Relaxed structures: Ba2AlSb

The outermost plane of Sb on both faces of a (010) film of Ba2AlSb was replaced by P, As or Bi. The film has 16 atoms in its cell. They relaxed, at the in-plane lattice that an earlier step gave it.

A (010) film of Ba2AlSb, about 10 Å thick (on the ordered crystal's own axes), relaxed in PBE (VASP):
16
Lattice="12.6449 0 0 0 4.5729 0 0 0 20.8695" pbc="T T F"
Ba 8.195 2.286 6.428
Ba 4.376 0 6.485
Sb 0.831 0 6.778
Al 11.878 2.286 6.937
Sb 7.18 0 8.904
Al 5.423 2.286 8.863
Ba 10.874 0 9.262
Ba 1.824 2.286 9.356
Ba 8.146 2.286 11.513
Ba 4.551 0 11.607
Sb 0.857 0 11.966
Al 11.746 2.286 12.007
Al 5.555 2.286 13.933
Sb 7.153 0 14.092
Ba 10.698 0 14.385
Ba 1.872 2.286 14.441

A (010) film of Ba2AlSb, about 10 Å thick (on the ordered crystal's own axes), with P for the outermost Sb, relaxed in PBE (VASP):
16
Lattice="12.6449 0 0 0 4.5729 0 0 0 21.0134" pbc="T T F"
Ba 8.179 2.286 6.463
Ba 4.039 0 6.613
Al 12.249 2.286 7.036
P 0.866 0 7.322
Sb 7.123 0 8.858
Al 5.353 2.286 8.935
Ba 10.951 0 9.245
Ba 1.82 2.286 9.57
Ba 8.142 2.286 11.443
Ba 4.628 0 11.769
Al 11.676 2.286 12.078
Sb 0.8 0 12.156
P 7.188 0 13.691
Al 5.926 2.286 13.977
Ba 10.362 0 14.4
Ba 1.856 2.286 14.551

A (010) film of Ba2AlSb, about 10 Å thick (on the ordered crystal's own axes), with As for the outermost Sb, relaxed in PBE (VASP):
16
Lattice="12.6449 0 0 0 4.5729 0 0 0 21.0134" pbc="T T F"
Ba 8.193 2.286 6.482
Ba 4.166 0 6.59
Al 12.105 2.286 7.004
As 0.857 0 7.187
Sb 7.146 0 8.902
Al 5.379 2.286 8.94
Ba 10.915 0 9.287
Ba 1.819 2.286 9.513
Ba 8.141 2.286 11.5
Ba 4.592 0 11.726
Sb 0.824 0 12.111
Al 11.702 2.286 12.073
As 7.18 0 13.826
Al 5.782 2.286 14.009
Ba 10.489 0 14.424
Ba 1.871 2.286 14.532

A (010) film of Ba2AlSb, about 10 Å thick (on the ordered crystal's own axes), with Bi for the outermost Sb, relaxed in PBE (VASP):
16
Lattice="12.6449 0 0 0 4.5729 0 0 0 21.0134" pbc="T T F"
Ba 8.192 2.286 6.513
Bi 0.82 0 6.648
Ba 4.44 0 6.561
Al 11.817 2.286 7.033
Al 5.437 2.286 8.94
Sb 7.191 0 9.012
Ba 10.861 0 9.342
Ba 1.821 2.286 9.388
Ba 8.144 2.286 11.625
Ba 4.538 0 11.672
Sb 0.869 0 12.001
Al 11.759 2.286 12.073
Al 5.495 2.286 13.981
Bi 7.143 0 14.365
Ba 10.763 0 14.452
Ba 1.87 2.286 14.501
